Relaxed structures: Ti2Rh

Films of Ti2Rh with (110) faces were cut to different thicknesses. Each has the bulk's composition, and bare surfaces. The in-plane lattice was held at the bulk's, and all atoms relaxed.

The (110) surface of Ti2Rh (I4/mmm), 4.3 Å film, relaxed in r2SCAN:
6
Lattice="5.3566 0.0143 0 -1.747 3.9435 0 0 0 15.145" pbc="T T F"
Ti 1.381 0.612 6.593
Rh -0.874 1.972 6.556
Ti 2.229 3.346 6.593
Rh 0 0 8.589
Ti 3.102 1.374 8.552
Ti 0.507 2.584 8.552

The (110) surface of Ti2Rh (I4/mmm), 4.3 Å film, relaxed in PBEsol:
6
Lattice="5.2957 0 0 -1.7376 3.9223 0 0 0 15.145" pbc="T T F"
Ti 1.37 0.607 6.592
Rh -0.869 1.961 6.552
Ti 2.188 3.315 6.592
Rh 0 0 8.593
Ti 3.057 1.354 8.553
Ti 0.501 2.568 8.553

The (110) surface of Ti2Rh (I4/mmm), 4.3 Å film, relaxed in r2SCAN+D3(BJ)-ATM:
6
Lattice="5.3381 0.0126 0 -1.7422 3.9327 0 0 0 15.145" pbc="T T F"
Ti 1.378 0.611 6.589
Rh -0.871 1.966 6.554
Ti 2.218 3.335 6.589
Rh 0 0 8.591
Ti 3.089 1.368 8.556
Ti 0.507 2.577 8.556

The (110) surface of Ti2Rh (I4/mmm), 6.4 Å film, relaxed in r2SCAN:
9
Lattice="5.3566 0.0143 0 -1.747 3.9435 0 0 0 17.29" pbc="T T F"
Ti 1.344 0.595 6.505
Ti 2.266 3.363 6.505
Rh -0.874 1.972 6.632
Rh 0 0 8.645
Ti 3.008 1.333 8.645
Ti 0.601 2.625 8.645
Rh -0.874 1.972 10.658
Ti 1.344 0.595 10.785
Ti 2.266 3.363 10.785

The (110) surface of Ti2Rh (I4/mmm), 6.4 Å film, relaxed in PBEsol:
9
Lattice="5.2957 0 0 -1.7376 3.9223 0 0 0 17.29" pbc="T T F"
Ti 1.338 0.593 6.51
Ti 2.22 3.33 6.51
Rh -0.869 1.961 6.642
Rh 0 0 8.645
Ti 2.964 1.313 8.645
Ti 0.594 2.609 8.645
Rh -0.869 1.961 10.648
Ti 1.338 0.593 10.78
Ti 2.22 3.33 10.78

The (110) surface of Ti2Rh (I4/mmm), 6.4 Å film, relaxed in r2SCAN+D3(BJ)-ATM:
9
Lattice="5.3381 0.0126 0 -1.7422 3.9327 0 0 0 17.29" pbc="T T F"
Ti 1.342 0.595 6.505
Ti 2.254 3.351 6.505
Rh -0.871 1.966 6.633
Rh 0 0 8.645
Ti 2.995 1.327 8.645
Ti 0.6 2.618 8.645
Rh -0.871 1.966 10.657
Ti 1.342 0.595 10.785
Ti 2.254 3.351 10.785

The (110) surface of Ti2Rh (I4/mmm), 8.6 Å film, relaxed in r2SCAN:
12
Lattice="5.3566 0.0143 0 -1.747 3.9435 0 0 0 19.435" pbc="T T F"
Ti 1.344 0.595 6.516
Ti 2.266 3.363 6.516
Rh -0.874 1.972 6.603
Rh 0 0 8.649
Ti 3.017 1.337 8.609
Ti 0.592 2.621 8.609
Ti 1.466 0.649 10.826
Rh -0.874 1.972 10.786
Ti 2.144 3.308 10.826
Rh 0 0 12.832
Ti 3.139 1.391 12.919
Ti 0.47 2.567 12.919

The (110) surface of Ti2Rh (I4/mmm), 8.6 Å film, relaxed in PBEsol:
12
Lattice="5.2957 0 0 -1.7376 3.9223 0 0 0 19.435" pbc="T T F"
Ti 1.336 0.592 6.527
Ti 2.222 3.331 6.527
Rh -0.869 1.961 6.621
Ti 2.974 1.318 8.615
Ti 0.584 2.605 8.615
Rh 0 0 8.658
Ti 1.452 0.643 10.82
Rh -0.869 1.961 10.777
Ti 2.106 3.279 10.82
Rh 0 0 12.814
Ti 3.091 1.369 12.908
Ti 0.467 2.553 12.908

The (110) surface of Ti2Rh (I4/mmm), 8.6 Å film, relaxed in r2SCAN+D3(BJ)-ATM:
12
Lattice="5.3381 0.0126 0 -1.7422 3.9327 0 0 0 19.435" pbc="T T F"
Ti 1.342 0.594 6.52
Ti 2.254 3.351 6.52
Rh -0.871 1.966 6.607
Ti 3.005 1.331 8.613
Ti 0.591 2.614 8.613
Rh 0 0 8.653
Ti 1.462 0.648 10.822
Rh -0.871 1.966 10.782
Ti 2.134 3.297 10.822
Rh 0 0 12.828
Ti 3.125 1.385 12.915
Ti 0.471 2.561 12.915

The (110) surface of Ti2Rh (I4/mmm), 10.7 Å film, relaxed in r2SCAN:
15
Lattice="5.3566 0.0143 0 -1.747 3.9435 0 0 0 21.58" pbc="T T F"
Ti 1.337 0.592 6.5
Ti 2.272 3.365 6.5
Rh -0.874 1.972 6.591
Rh 0 0 8.639
Ti 3.02 1.338 8.604
Ti 0.589 2.62 8.604
Ti 1.449 0.642 10.79
Rh -0.874 1.972 10.79
Ti 2.16 3.316 10.79
Rh 0 0 12.941
Ti 3.02 1.338 12.976
Ti 0.589 2.62 12.976
Rh -0.874 1.972 14.989
Ti 1.337 0.592 15.08
Ti 2.272 3.365 15.08

The (110) surface of Ti2Rh (I4/mmm), 10.7 Å film, relaxed in PBEsol:
15
Lattice="5.2957 0 0 -1.7376 3.9223 0 0 0 21.58" pbc="T T F"
Ti 1.332 0.59 6.517
Ti 2.226 3.332 6.517
Rh -0.869 1.961 6.613
Ti 2.978 1.319 8.616
Ti 0.58 2.603 8.616
Rh 0 0 8.654
Ti 1.435 0.636 10.79
Rh -0.869 1.961 10.79
Ti 2.123 3.286 10.79
Rh 0 0 12.926
Ti 2.978 1.319 12.964
Ti 0.58 2.603 12.964
Rh -0.869 1.961 14.967
Ti 1.332 0.59 15.063
Ti 2.226 3.332 15.063

The (110) surface of Ti2Rh (I4/mmm), 10.7 Å film, relaxed in r2SCAN+D3(BJ)-ATM:
15
Lattice="5.3381 0.0126 0 -1.7422 3.9327 0 0 0 21.58" pbc="T T F"
Ti 1.336 0.592 6.507
Ti 2.26 3.353 6.507
Rh -0.871 1.966 6.598
Rh 0 0 8.646
Ti 3.008 1.333 8.611
Ti 0.588 2.613 8.611
Ti 1.446 0.641 10.79
Rh -0.871 1.966 10.79
Ti 2.15 3.305 10.79
Rh 0 0 12.934
Ti 3.008 1.333 12.969
Ti 0.588 2.613 12.969
Rh -0.871 1.966 14.982
Ti 1.336 0.592 15.073
Ti 2.26 3.353 15.073
